Tetragonal Ti4TaN4 from first principles

The starting structure is a calculated one from the Alexandria database (agm006043486).

The geometry is from r2SCAN (our DFT code, 500 eV cutoff) under symmetry constraints. Single-point runs followed with the hybrid HSE06 (our DFT code). Values from PBEsol (our DFT code) and the machine-learned potential MACE-MPA-0 follow a separate relaxation.

Computing times, on virtual CPUs of a shared AMD EPYC server
Method | k-points | One run
r2SCAN (our DFT code) | 8×8×8 | 42 s on 1 CPU
r2SCAN (VASP) | 8×8×8 | not given
PBEsol (our DFT code) | 8×8×8 | 23 s on 1 CPU
r2SCAN+D3(BJ)-ATM+SOC (our DFT code) | 8×8×8 | 86 s on 1 CPU
HSE06 (our DFT code) | 8×8×8 | 45 s on 6 CPUs
HISS (our DFT code) | 8×8×8 | 79 s on 6 CPUs
MACE-MPA-0 | n/a | under 1 s on 1 CPU
One run is the wall time to compute the 9-atom cell from scratch, at fixed geometry with those k-points, plus any analysis of its bands, orbitals and charges, which differs between methods.

HSE06 tends to make a metal's bands too wide and its moments too large, so a GGA is often nearer to measurement. The density of states is a broadened average over interpolated bands, and can be 20% or more from the value at the Fermi level itself.

data_Ti4TaN4
_symmetry_space_group_name_H-M 'I4/m'
_symmetry_Int_Tables_number 87
_cell_length_a 6.682
_cell_length_b 6.682
_cell_length_c 4.284
_cell_angle_alpha 90
_cell_angle_beta 90
_cell_angle_gamma 90
loop_
_atom_site_label
_atom_site_fract_x
_atom_site_fract_y
_atom_site_fract_z
N1 0.3029 0.101 0
Ti1 0.194 0.3993 0
Ta1 0 0 0

Property | r2SCAN | HSE06 | PBEsol | MACE-MPA-0
Formation energy (eV/atom) | −1.704 | n/a | −1.706 | −1.569
Volume per atom (Å³) | 10.62 | n/a | 10.44 | 10.76
Bulk modulus (GPa) | n/a | n/a | 271 | 238
Density of states at E_F (states/eV per atom) | 0.39 | 0.29 | 0.44 | n/a
Shear modulus (GPa) | n/a | n/a | 159 | 142
Debye temperature from elasticity (K) | n/a | n/a | 694 | 657
Highest phonon at Γ (cm⁻¹) | n/a | n/a | 627 | 539

It has no band gap in r2SCAN, and the states at the Fermi level are mainly Ti d. It has none in HSE06 or HISS either.

At 0 K, PBEsol finds no imaginary vibration at the zone centre.